Relaxed structures: Zn2PBr

One point defect at a time was put into Zn2PBr: P-on-Zn antisite; Br vacancy. The perfect cell has 32 atoms. Its lattice was held, and the atoms relaxed.

A neutral P-on-Zn antisite in Zn2PBr (P-4m2), 32-atom cell, spin-polarized, relaxed in r2SCAN:
{"group": "Fmm2", "cell": {"a": 16.211, "b": 16.211, "c": 11.312}, "sites": [["Br", "8d", 0.1247, 0, 0.8697], ["Br", "8d", 0.1464, 0, 0.399], ["Br", "16e", 0.1229, 0.2476, 0.3746], ["P", "4a", 0, 0, 0.2127], ["P", "8c", 0, 0.1144, 0.1053], ["P", "8c", 0, 0.1292, 0.6269], ["P", "16e", 0.2475, 0.1264, 0.1303], ["Zn", "4a", 0, 0, 0.7163], ["Zn", "8b", 0.25, 0.25, 0.2252], ["Zn", "8c", 0, 0.2401, 0.2126], ["Zn", "8d", 0.2437, 0, 0.2206], ["Zn", "16e", 0.1269, 0.124, 0.5375], ["Zn", "16e", 0.1295, 0.1235, 0.0208]]}

A neutral P-on-Zn antisite in Zn2PBr (P-4m2), 32-atom cell, spin-polarized, relaxed in PBEsol:
{"group": "Fmm2", "cell": {"a": 16.145, "b": 16.145, "c": 11.158}, "sites": [["Br", "8d", 0.1247, 0, 0.8698], ["Br", "8d", 0.146, 0, 0.3979], ["Br", "16e", 0.1227, 0.2476, 0.3745], ["P", "4a", 0, 0, 0.2168], ["P", "8c", 0, 0.1139, 0.1064], ["P", "8c", 0, 0.1294, 0.6268], ["P", "16e", 0.2479, 0.1265, 0.1301], ["Zn", "4a", 0, 0, 0.7167], ["Zn", "8b", 0.25, 0.25, 0.2266], ["Zn", "8c", 0, 0.2399, 0.2133], ["Zn", "8d", 0.2447, 0, 0.2209], ["Zn", "16e", 0.1268, 0.1248, 0.5358], ["Zn", "16e", 0.1293, 0.1233, 0.0204]]}

A neutral Br vacancy in Zn2PBr (P-4m2), 32-atom cell, spin-polarized, relaxed in r2SCAN:
{"group": "I-42m", "cell": {"a": 11.463, "c": 11.312}, "sites": [["Br", "2b", 0, 0, 0.5], ["Br", "4c", 0, 0.5, 0], ["Br", "8i", 0.2482, 0.2482, 0.5001], ["P", "16j", 0.0011, 0.2487, 0.246], ["Zn", "8i", 0.1211, 0.1211, 0.8482], ["Zn", "8i", 0.1247, 0.1247, 0.3431], ["Zn", "16j", 0.1244, 0.3721, 0.6572]]}

A neutral Br vacancy in Zn2PBr (P-4m2), 32-atom cell, spin-polarized, relaxed in PBEsol:
{"group": "I-42m", "cell": {"a": 11.416, "c": 11.158}, "sites": [["Br", "2b", 0, 0, 0.5], ["Br", "4c", 0, 0.5, 0], ["Br", "8i", 0.2479, 0.2479, 0.5], ["P", "16j", 0.0013, 0.249, 0.2459], ["Zn", "8i", 0.123, 0.123, 0.848], ["Zn", "8i", 0.1243, 0.1243, 0.3441], ["Zn", "16j", 0.1238, 0.3723, 0.6558]]}
